Hexagonal Zr3PdPtNiAl3 from first principles

This crystal was modelled from Zr3CoPtNiAl3 (P-6) by replacing Co by Pd.

Structure relaxed by r2SCAN in our DFT code. Also run on that structure: the hybrid HSE06 (our DFT code) and the hybrid HSEsol+SOC (our DFT code). Relaxed separately: PBEsol (our DFT code).

Computing times, on virtual CPUs of a shared AMD EPYC server
Method | k-points | One run
r2SCAN (our DFT code) | 6×6×10 | 80 s on 1 CPU
PBEsol (our DFT code) | 6×6×10 | 52 s on 1 CPU
SCAN+rVV10 (VASP) | 6×6×10 | not given
r2SCAN+rVV10 (VASP) | 6×6×10 | not given
HSE06 (our DFT code) | 6×6×10 | 74 s on 8 CPUs
HSEsol+SOC (our DFT code) | 6×6×10 | 5.6 min on 16 CPUs
One run is the wall time to compute the 9-atom cell from scratch, at fixed geometry with those k-points, plus any analysis of its bands, orbitals and charges, which differs between methods.

The properties listed below are for a state with no moment on Ni. HSE06 tends to make a metal's bands too wide and its moments too large, so a GGA is often nearer to measurement. HSEsol+SOC tends to make a metal's bands too wide and its moments too large, so a GGA is often nearer to measurement. HSEsol is HSE06's screened hybrid on PBEsol in place of PBE. The density of states is a broadened average over interpolated bands, and can be 20% or more from the value at the Fermi level itself.

data_Zr3PdPtNiAl3
_symmetry_space_group_name_H-M 'P-6'
_symmetry_Int_Tables_number 174
_cell_length_a 7.067
_cell_length_b 7.067
_cell_length_c 3.557
_cell_angle_alpha 90
_cell_angle_beta 90
_cell_angle_gamma 120
loop_
_atom_site_label
_atom_site_fract_x
_atom_site_fract_y
_atom_site_fract_z
Al1 0.0918 0.4239 0.5
Pd1 0 0 0.5
Ni1 0.3333 0.6667 0
Zr1 0.3343 0.2691 0
Pt1 0.6667 0.3333 0.5

Property | Method and value
Formation energy (eV/atom) | r2SCAN gives −0.880, PBEsol gives −0.836
Volume per atom (Å³) | r2SCAN gives 17.09, PBEsol gives 16.79
Bulk modulus (GPa) | PBEsol gives 155
Density of states at E_F (states/eV per atom) | r2SCAN gives 0.33, HSE06 gives 0.23, PBEsol gives 0.39, HSEsol+SOC gives 0.23
Shear modulus (GPa) | PBEsol gives 70
Debye temperature from elasticity (K) | PBEsol gives 389
Highest phonon at Γ (cm⁻¹) | PBEsol gives 311

It has no band gap in r2SCAN. It has none in HSE06 or HSEsol+SOC either. The machine-learned potential MACE-MPA-0 disagrees on the shear modulus, giving 41 GPa.

At 0 K, PBEsol finds an imaginary vibration in a supercell of 144 atoms, which may only come from too few k-points.